Relaxed structures: MnFe2Ni9

Biaxial strain was applied to MnFe2Ni9 in the (0001) plane. Positive strain is tensile. Indices refer to the conventional cell of the ordered crystal (P-3m1). On the cubic axes of the simpler crystal in which Mn and Fe aren't told apart, (0001) is of the type {111}. The atoms and the rest of the lattice relaxed, so that the only stress is the imposed one.

MnFe2Ni9 (P-3m1), -3% biaxial strain in the (0001) plane, spin-polarized, relaxed in PBEsol (VASP):
{"group": "P-3m1", "cell": {"a": 4.794, "c": 6.162}, "sites": [["Fe", "2d", "1/3", "2/3", 0.6683], ["Mn", "1a", 0, 0, 0], ["Ni", "3e", 0, 0.5, 0], ["Ni", "6i", 0.1673, 0.3345, 0.335]]}

MnFe2Ni9 (P-3m1), +3% biaxial strain in the (0001) plane, spin-polarized, relaxed in PBEsol (VASP):
{"group": "P-3m1", "cell": {"a": 5.09, "c": 5.956}, "sites": [["Fe", "2d", "1/3", "2/3", 0.6686], ["Mn", "1a", 0, 0, 0], ["Ni", "3e", 0, 0.5, 0], ["Ni", "6i", 0.168, 0.3361, 0.3358]]}

MnFe2Ni9 (P-3m1), +3% biaxial strain in the (0001) plane, other dimensions held, spin-polarized, relaxed in PBEsol (VASP):
{"group": "P-3m1", "cell": {"a": 5.09, "c": 6.057}, "sites": [["Fe", "2d", "1/3", "2/3", 0.6686], ["Mn", "1a", 0, 0, 0], ["Ni", "3e", 0, 0.5, 0], ["Ni", "6i", 0.168, 0.336, 0.3359]]}
